Relaxed structures: YSc4InN6

Shear strain was applied to YSc4InN6 between [010] and [001]. The strain is the decrease of the right angle between them, in hundredths of a radian. Indices refer to the conventional cell of the ordered crystal (Cm). Only the atoms relaxed in the strained cells.

YSc4InN6 (Cm), relaxed in PBEsol:
{"group": "Cm", "cell": {"a": 16.703, "b": 3.239, "c": 5.602, "beta": 109.15}, "sites": [["In", "2a", 0.0009, 0.5, 0.4997], ["N", "2a", 0.0849, 0.5, 0.9339], ["N", "2a", 0.0885, 0, 0.4129], ["N", "2a", 0.2446, 0.5, 0.7568], ["N", "2a", 0.2495, 0, 0.2373], ["N", "2a", 0.4173, 0, 0.081], ["N", "2a", 0.4185, 0.5, 0.583], ["Sc", "2a", 0.0019, 0, 0.0068], ["Sc", "2a", 0.1643, 0.5, 0.3292], ["Sc", "2a", 0.1652, 0, 0.8349], ["Sc", "2a", 0.3312, 0.5, 0.1606], ["Y", "2a", 0.3332, 0, 0.6638]]}

YSc4InN6 (Cm), +1.2% shear strain between [010] and [001], relaxed in PBEsol:
12
Lattice="3.2388 0.0194 0 -0.0336 -5.6025 0 -1.603 2.7302 -7.8892" pbc="T T T"
Sc 1.604 -2.825 -7.86
In 0.004 -0.068 -7.875
N 0.014 1.905 -6.55
N 1.609 -1.025 -6.492
Sc -0.01 -1.918 -5.297
Sc 1.623 0.919 -5.282
N 1.595 -2.891 -3.952
N -0.001 0.037 -4.03
Sc -0.023 -3.778 -2.664
Y 1.614 -0.96 -2.632
N 1.591 -4.686 -1.306
N -0.007 -1.889 -1.286

YSc4InN6 (Cm), +1.2% shear strain between [010] and [001], relaxed in r2SCAN:
12
Lattice="3.2571 0.0196 0 -0.0338 -5.6381 0.0026 -1.612 2.7513 -7.9433" pbc="T T T"
Sc 1.612 -2.842 -7.908
In 0.003 -0.065 -7.929
N 0.014 1.913 -6.6
N 1.618 -1.025 -6.545
Sc -0.01 -1.928 -5.334
Sc 1.632 0.928 -5.314
N -0.001 0.037 -4.055
N 1.604 -2.904 -3.98
Sc -0.023 -3.798 -2.675
Y 1.623 -0.963 -2.647
N 1.601 -4.708 -1.311
N -0.007 -1.906 -1.288

YSc4InN6 (Cm), +2.4% shear strain between [010] and [001], relaxed in PBEsol:
12
Lattice="3.2388 0.0389 0 -0.0672 -5.6025 0 -1.5865 2.7205 -7.8892" pbc="T T T"
Sc 1.588 -2.815 -7.86
In 0.007 -0.068 -7.875
N 0.029 1.905 -6.55
N 1.598 -1.015 -6.492
Sc -0.02 -1.918 -5.298
Sc 1.626 0.929 -5.282
N 1.57 -2.881 -3.952
N -0.001 0.037 -4.029
Sc -0.046 -3.778 -2.664
Y 1.61 -0.95 -2.632
N 1.562 -4.676 -1.306
N -0.013 -1.889 -1.285

YSc4InN6 (Cm), +2.4% shear strain between [010] and [001], relaxed in r2SCAN:
12
Lattice="3.2571 0.0391 0 -0.0676 -5.6381 0.0026 -1.5955 2.7415 -7.9433" pbc="T T T"
Sc 1.596 -2.832 -7.908
In 0.007 -0.065 -7.929
N 0.029 1.913 -6.6
N 1.607 -1.015 -6.545
Sc -0.02 -1.928 -5.335
Sc 1.635 0.937 -5.314
N -0.002 0.037 -4.055
N 1.58 -2.895 -3.98
Sc -0.047 -3.798 -2.676
Y 1.618 -0.953 -2.647
N 1.573 -4.698 -1.311
N -0.014 -1.905 -1.287

YSc4InN6 (Cm), +3.6% shear strain between [010] and [001], relaxed in PBEsol:
12
Lattice="3.2388 0.0583 0 -0.1008 -5.6025 0 -1.5701 2.7108 -7.8892" pbc="T T T"
Sc 1.572 -2.806 -7.86
In 0.011 -0.067 -7.876
N 0.043 1.906 -6.55
N 1.587 -1.006 -6.491
Sc -0.03 -1.917 -5.298
Sc 1.63 0.938 -5.282
N 1.545 -2.872 -3.951
N -0.002 0.038 -4.029
Sc -0.069 -3.779 -2.665
Y 1.605 -0.941 -2.632
N 1.533 -4.667 -1.306
N -0.019 -1.888 -1.284

YSc4InN6 (Cm), +3.6% shear strain between [010] and [001], relaxed in r2SCAN:
12
Lattice="3.2571 0.0587 0 -0.1014 -5.6381 0.0026 -1.579 2.7317 -7.9433" pbc="T T T"
Sc 1.58 -2.822 -7.909
In 0.011 -0.064 -7.93
N 0.043 1.914 -6.6
N 1.597 -1.006 -6.545
Sc -0.03 -1.927 -5.336
Sc 1.639 0.947 -5.313
N -0.002 0.037 -4.054
N 1.555 -2.886 -3.979
Sc -0.07 -3.799 -2.676
Y 1.613 -0.944 -2.647
N 1.545 -4.689 -1.311
N -0.021 -1.905 -1.287
